Relaxed structures: MgPb2SSe2

The amount of In in MgPb2SSe2 was varied, by putting it in place of one Pb atom (site 2 of 2) in cells of 30 and 12 atoms. In each cell the atoms and the lattice relaxed.

MgPb2SSe2 (Imm2), relaxed in optPBE-vdW (VASP):
{"group": "Imm2", "cell": {"a": 4.127, "b": 6.015, "c": 12.723}, "sites": [["Mg", "2a", 0, 0, 0.6753], ["Pb", "2a", 0, 0, 0.3356], ["Pb", "2a", 0, 0, 0.9926], ["S", "2b", 0, 0.5, 0.3075], ["Se", "2b", 0, 0.5, 0.0243], ["Se", "2b", 0, 0.5, 0.6646]]}

In substituting for Pb (site 2 of 2) in MgPb2SSe2 (Imm2), 10% In, relaxed in r2SCAN (our DFT code):
30
Lattice="6.1095 2.9734 -6.2853 6.1095 2.9734 6.2853 8.1441 -5.943 0" pbc="T T T"
Pb 6.109 2.973 -6.203
Pb 8.154 -0.029 -4.209
Pb 12.209 0.033 -4.209
S 12.219 -2.969 -3.835
S 8.144 2.973 -3.835
Mg 10.169 -2.991 -2.206
Mg 6.109 2.973 -2.187
Mg 10.194 2.995 -2.206
Se 6.095 -0.033 -2.071
Se 10.181 0.002 -2.063
Se 14.268 0.037 -2.071
Se 8.157 -2.968 -0.299
Se 12.206 2.972 -0.299
Se 12.289 -2.979 -0.234
Se 8.074 2.982 -0.234
Pb 4.045 0.007 0.056
Pb 8.134 0.009 0.103
Pb 12.229 -0.006 0.103
Pb 16.318 -0.003 0.056
Pb 10.196 -2.986 2.077
In 6.109 2.973 2.058
Pb 10.167 2.99 2.077
S 6.107 0.028 2.378
S 10.181 0.002 2.402
S 14.256 -0.024 2.378
Mg 8.134 -0.013 4.077
Mg 12.229 0.017 4.077
Se 12.278 -3.002 4.168
Se 8.085 3.006 4.168
Se 10.181 0.002 5.984

In substituting for Pb (site 2 of 2) in MgPb2SSe2 (Imm2), 10% In, relaxed in PBEsol (our DFT code):
30
Lattice="6.0732 2.9435 -6.2072 6.0732 2.9435 6.2072 8.0937 -5.879 0" pbc="T T T"
Pb 6.073 2.944 -6.096
Pb 8.104 -0.033 -4.163
Pb 12.136 0.041 -4.163
S 12.144 -2.932 -3.814
S 8.096 2.94 -3.814
Mg 10.116 -2.944 -2.17
Mg 6.073 2.944 -2.169
Mg 10.124 2.952 -2.17
Se 6.058 -0.027 -2.046
Se 10.12 0.004 -2.026
Se 14.183 0.035 -2.046
Se 8.105 -2.935 -0.283
Se 12.135 2.943 -0.283
Se 12.209 -2.944 -0.238
Se 8.031 2.952 -0.238
Pb 4.017 0.005 0.071
Pb 8.081 0.011 0.116
Pb 12.159 -0.003 0.116
Pb 16.223 0.003 0.071
Pb 10.135 -2.949 2.045
In 6.073 2.944 2.026
Pb 10.105 2.957 2.045
S 6.06 0.034 2.337
S 14.18 -0.025 2.337
S 10.12 0.004 2.352
Mg 8.083 0.012 4.024
Mg 12.157 -0.004 4.024
Se 12.208 -2.956 4.12
Se 8.033 2.964 4.12
Se 10.12 0.004 5.912

In substituting for Pb (site 2 of 2) in MgPb2SSe2 (Imm2), 10% In, relaxed in optPBE-vdW (VASP):
30
Lattice="6.1627 3.0064 -6.3479 6.1627 3.0064 6.3479 8.2154 -6.0097 0" pbc="T T T"
Pb 6.163 3.006 -6.242
Pb 8.228 -0.031 -4.26
Pb 12.313 0.035 -4.26
S 12.327 -3.009 -3.872
S 8.214 3.012 -3.872
Mg 10.258 -3.026 -2.229
Mg 6.163 3.006 -2.224
Mg 10.283 3.03 -2.229
Se 6.148 -0.032 -2.094
Se 10.27 0.002 -2.071
Se 14.393 0.035 -2.094
Se 8.221 -3 -0.301
Se 12.378 -3.012 -0.278
Se 8.163 3.015 -0.278
Se 12.32 3.003 -0.301
Pb 4.08 0.006 0.066
Pb 8.207 0.01 0.112
Pb 12.334 -0.007 0.112
Pb 16.461 -0.003 0.066
Pb 10.288 -3.018 2.089
In 6.163 3.006 2.069
Pb 10.253 3.021 2.089
S 6.161 0 2.429
S 10.27 0.002 2.437
S 14.38 0.003 2.429
Mg 8.205 -0.032 4.113
Mg 12.335 0.035 4.113
Se 12.378 -3.044 4.226
Se 8.163 3.047 4.226
Se 10.27 0.002 6.028

In substituting for Pb (site 2 of 2) in MgPb2SSe2 (Imm2), 10% In, relaxed in HSE06 (our DFT code):
30
Lattice="6.1111 2.9704 -6.2681 6.1111 2.9704 6.2681 8.147 -5.9384 0" pbc="T T T"
Pb 6.111 2.97 -6.191
Pb 8.156 -0.032 -4.193
Pb 12.214 0.034 -4.193
S 12.221 -2.965 -3.825
S 8.148 2.968 -3.825
Mg 10.171 -2.992 -2.204
Mg 6.111 2.97 -2.188
Mg 10.198 2.995 -2.204
Se 6.096 -0.038 -2.065
Se 10.185 0.001 -2.055
Se 14.273 0.04 -2.065
Se 8.16 -2.965 -0.295
Se 12.209 2.967 -0.295
Se 12.302 -2.979 -0.228
Se 8.067 2.982 -0.228
Pb 4.046 0.004 0.053
Pb 8.136 0.011 0.099
Pb 12.233 -0.008 0.099
Pb 16.323 -0.002 0.053
Pb 10.199 -2.984 2.075
In 6.111 2.97 2.05
Pb 10.17 2.986 2.075
S 6.109 0.032 2.37
S 10.185 0.001 2.392
S 14.26 -0.029 2.37
Mg 8.137 -0.014 4.063
Mg 12.232 0.016 4.063
Se 12.284 -3 4.161
Se 8.086 3.003 4.161
Se 10.185 0.001 5.969

In substituting for Pb (site 2 of 2) in MgPb2SSe2 (Imm2), 25% In, relaxed in r2SCAN (our DFT code):
12
Lattice="4.0574 5.9178 0 -4.0542 5.9156 0 -2.0287 -2.9589 6.2502" pbc="T T T"
Pb 0.002 5.917 0.029
Pb 0 0 0.12
Pb -2.027 2.958 2.062
In 2.029 2.959 2.062
S 2.048 5.88 2.398
S -2.045 5.954 2.398
Mg 0 0 4.06
Se -4.097 2.883 4.15
Se 0.043 3.032 4.15
Mg 0.002 5.917 4.052
Se -1.951 0.001 6.011
Se -2.103 5.915 6.011

In substituting for Pb (site 2 of 2) in MgPb2SSe2 (Imm2), 25% In, relaxed in PBEsol (our DFT code):
12
Lattice="4.0309 5.8596 0 -4.0241 5.855 0 -2.0154 -2.9298 6.1775" pbc="T T T"
Pb 0 0 0.132
Pb 0.003 5.857 0.052
Pb -2.012 2.927 2.03
In 2.015 2.93 2.032
S 2.027 5.821 2.352
S -2.02 5.893 2.352
Mg 0 0 4.005
Mg 0.003 5.857 4.017
Se -4.07 2.87 4.104
Se 0.046 2.985 4.104
Se -1.944 -0.001 5.943
Se -2.08 5.856 5.943

In substituting for Pb (site 2 of 2) in MgPb2SSe2 (Imm2), 25% In, relaxed in optPBE-vdW (VASP):
12
Lattice="4.091 5.9923 0 -4.089 5.9909 0 -2.0455 -2.9961 6.3193" pbc="T T T"
Pb 0.001 5.992 0.047
Pb 0 0 0.134
Pb -2.045 2.995 2.079
In 2.046 2.996 2.071
S -2.064 6.007 2.441
S 2.066 5.976 2.441
Mg 0 0 4.098
Mg 0.001 5.992 4.094
Se -4.124 2.919 4.208
Se 0.035 3.072 4.208
Se -1.983 0 6.048
Se -2.106 5.991 6.048

In substituting for Pb (site 2 of 2) in MgPb2SSe2 (Imm2), 25% In, relaxed in HSE06 (our DFT code):
12
Lattice="4.059 5.9106 0 -4.0464 5.902 0 -2.0295 -2.9553 6.2411" pbc="T T T"
Pb 0.006 5.906 0.013
Pb 0 0 0.119
Pb -2.023 2.951 2.065
In 2.03 2.955 2.06
S -2.042 5.942 2.393
S 2.054 5.87 2.393
Mg 0.006 5.906 4.04
Mg 0 0 4.051
Se -4.094 2.863 4.15
Se 0.047 3.039 4.15
Se -1.945 -0.003 6.006
Se -2.102 5.905 6.006
